Crystal record: HfZrGe2 (Pmc21)

HfZrGe2 was derived from HfSi (Pnma) by replacing Si by Ge, then making a 2 + 2 superlattice of Hf and Zr (001) planes.

Method
The geometry is from r2SCAN (our DFT code, 500 eV cutoff) under symmetry constraints. Values from the hybrid HSE06 (our DFT code), PBEsol (our DFT code) and the machine-learned potential SevenNet-l3i5 follow a separate relaxation.

Computing times, on virtual CPUs of a shared AMD EPYC server
Method | k-points | One run
r2SCAN (our DFT code) | 10×8×6 | 3.2 min on 1 CPU
r2SCAN (VASP) | 10×8×6 | not given
PBEsol (our DFT code) | 10×8×6 | 1.9 min on 1 CPU
r2SCAN+D3(BJ) (our DFT code) | 10×8×6 | 1.8 min on 1 CPU
HSE06 (our DFT code) | 10×8×6 | 2.3 min on 12 CPUs
SevenNet-l3i5 | n/a | under 1 s on 1 CPU
One run is the wall time to compute the 8-atom cell from scratch, at fixed geometry with those k-points, plus any analysis of its bands, orbitals and charges, which differs between methods.

HSE06 tends to make a metal's bands too wide and its moments too large, so a GGA is often nearer to measurement. The density of states is a broadened average over interpolated bands, and can be 20% or more from the value at the Fermi level itself.

Structure
The crystal is orthorhombic, Pmc21 (No. 26), with a = 3.919 Å, b = 5.366 Å, c = 7.031 Å. Its sites are Ge 2b (1/2, 0.595, 0.452), 2a (0, 0.095, 0.048); Zr 2b (1/2, 0.117, 0.322); Hf 2a (0, 0.616, 0.178).

Stability
At 0 K, SevenNet-l3i5 finds no imaginary vibration in a supercell of 32 atoms.

Properties
Property | r2SCAN | HSE06 | PBEsol | SevenNet-l3i5
Formation energy (eV/atom) | −0.785 | −0.821 | −0.818 | −0.734
Volume per atom (Å³) | 18.48 | 18.40 | 18.07 | 18.78
Bulk modulus (GPa) | n/a | n/a | n/a | 127
Density of states within 0.4 eV of E_F (states/eV per atom) | 0.28 | 0.23 | 0.30 | n/a

It has no band gap in r2SCAN, and the states at the Fermi level are mainly Zr d and Hf d. It has none in HSE06 either.